Relaxed structures: HfTa3Rh4

Biaxial strain was applied to HfTa3Rh4 in the (001) plane. Positive strain is tensile. Indices refer to the conventional cell of the ordered crystal (Cm). The atoms and the rest of the lattice relaxed, so that the only stress is the imposed one.

HfTa3Rh4 (Cm), -0.8% biaxial strain in the (001) plane, relaxed in PBEsol:
{"group": "Cm", "cell": {"a": 5.692, "b": 9.024, "c": 5.382, "beta": 114.23}, "sites": [["Hf", "2a", 0.2664, 0.5, 0.6975], ["Rh", "2a", 0.1958, 0.5, 0.1771], ["Rh", "2a", 0.2036, 0, 0.1897], ["Rh", "4b", 0.0525, 0.2496, 0.8167], ["Ta", "2a", 0.2683, 0, 0.7006], ["Ta", "4b", 0.4804, 0.2531, 0.3009]]}

HfTa3Rh4 (Cm), +0.8% biaxial strain in the (001) plane, relaxed in PBEsol:
{"group": "Cm", "cell": {"a": 5.784, "b": 9.169, "c": 5.342, "beta": 114.95}, "sites": [["Hf", "2a", 0.2664, 0.5, 0.6998], ["Rh", "2a", 0.1957, 0.5, 0.178], ["Rh", "2a", 0.2039, 0, 0.1916], ["Rh", "4b", 0.0524, 0.2494, 0.8147], ["Ta", "2a", 0.2682, 0, 0.7029], ["Ta", "4b", 0.4805, 0.2532, 0.2991]]}

HfTa3Rh4 (Cm), +1.6% biaxial strain in the (001) plane, relaxed in PBEsol:
{"group": "Cm", "cell": {"a": 5.83, "b": 9.242, "c": 5.324, "beta": 115.36}, "sites": [["Hf", "2a", 0.4838, 0.5, 0.2993], ["Rh", "2a", 0.0457, 0.5, 0.8075], ["Rh", "2a", 0.0543, 0, 0.8217], ["Rh", "4b", 0.1977, 0.2507, 0.1861], ["Ta", "2a", 0.4821, 0, 0.2962], ["Ta", "4b", 0.2694, 0.2534, 0.7015]]}

HfTa3Rh4 (Cm), +1.6% biaxial strain in the (001) plane, other dimensions held, relaxed in PBEsol:
{"group": "Cm", "cell": {"a": 5.83, "b": 9.242, "c": 5.376, "beta": 114.92}, "sites": [["Hf", "2a", 0.4824, 0.5, 0.2993], ["Rh", "2a", 0.0471, 0.5, 0.8066], ["Rh", "2a", 0.0566, 0, 0.8228], ["Rh", "4b", 0.1958, 0.251, 0.1859], ["Ta", "2a", 0.4801, 0, 0.2953], ["Ta", "4b", 0.2711, 0.2535, 0.702]]}
